Trigonal Ti3SeS5 from first principles

Ti3SeS5 was modelled from ZrS2 (P-3m1) by replacing 16.7% of the S by Se in an ordered pattern, then replacing Zr by Ti.

How was it computed?
The geometry is from r2SCAN+D3(BJ) (500 eV cutoff) under symmetry constraints. Values from the hybrid HSE06+D3(BJ) and rVV10 follow a separate relaxation.

Computing times, on virtual CPUs of a shared AMD EPYC server
Method | k-points | One run
r2SCAN+D3(BJ) | 7×7×7 | 75 s on 1 CPU
rVV10 | 7×7×7 | 54 s on 1 CPU
r2SCAN | 7×7×7 | 71 s on 1 CPU
HSE06+D3(BJ) | 7×7×7 | 71 s on 8 CPUs
One run is the wall time to compute the 9-atom cell from scratch, at fixed geometry with those k-points, plus any analysis of its bands, orbitals and charges, which differs between methods.

The formation energy's elemental references include the S8 molecule. HSE06+D3(BJ): In tests on layered crystals, this functional made a layer's own lattice about 1% too small, and put the layers about 3% too close. The density of states is a broadened average over interpolated bands, and can be 20% or more from the value at the Fermi level itself.

Where are the atoms?
data_Ti3SeS5
_symmetry_space_group_name_H-M 'R3'
_symmetry_Int_Tables_number 146
_cell_length_a 5.932
_cell_length_b 5.932
_cell_length_c 17.333
_cell_angle_alpha 90
_cell_angle_beta 90
_cell_angle_gamma 120
loop_
_atom_site_label
_atom_site_fract_x
_atom_site_fract_y
_atom_site_fract_z
Se1 0 0 0.9107
S1 0 0 0.2536
S2 0 0 0.5869
S3 0.0005 0.3304 0.0813
Ti1 0 0.6625 0.0016

What does the calculation predict?
Band gap (eV): r2SCAN+D3(BJ) gives 0.02, HSE06+D3(BJ) gives 0.25, rVV10 gives 0.00
Formation energy (eV/atom): r2SCAN+D3(BJ) gives −1.542, HSE06+D3(BJ) gives −1.538, rVV10 gives −1.384
Volume per atom (Å³): r2SCAN+D3(BJ) gives 19.56, HSE06+D3(BJ) gives 18.31, rVV10 gives 20.10
Density of states at E_F (states/eV per atom): rVV10 gives 0.17
Highest phonon at Γ (cm⁻¹): r2SCAN+D3(BJ) gives 373, rVV10 gives 342

What is known of its stability?
At 0 K, r2SCAN+D3(BJ) finds no imaginary vibration at the zone centre.